Relaxed structures: Sr2VSnS6

In Sr2VSnS6 at 4.5 GPa, every V atom was replaced by Zr or Hf. Each began in the structure of Sr2VSnS6, and the atoms and the lattice relaxed at 4.5 GPa within its symmetry.

Sr2ZrSnS6 (P-3m1), at 4.5 GPa, relaxed in PBEsol (GPAW):
{"group": "P-3m1", "cell": {"a": 6.542, "c": 5.861}, "sites": [["S", "6i", 0.1799, 0.3599, 0.2543], ["Sn", "1b", 0, 0, 0.5], ["Sr", "2d", "1/3", "2/3", 0.7075], ["Zr", "1a", 0, 0, 0]]}

Sr2HfSnS6 (P-3m1), at 4.5 GPa, relaxed in PBEsol (GPAW):
{"group": "P-3m1", "cell": {"a": 6.541, "c": 5.861}, "sites": [["Hf", "1a", 0, 0, 0], ["S", "6i", 0.1792, 0.3583, 0.2525], ["Sn", "1b", 0, 0, 0.5], ["Sr", "2d", "1/3", "2/3", 0.7081]]}
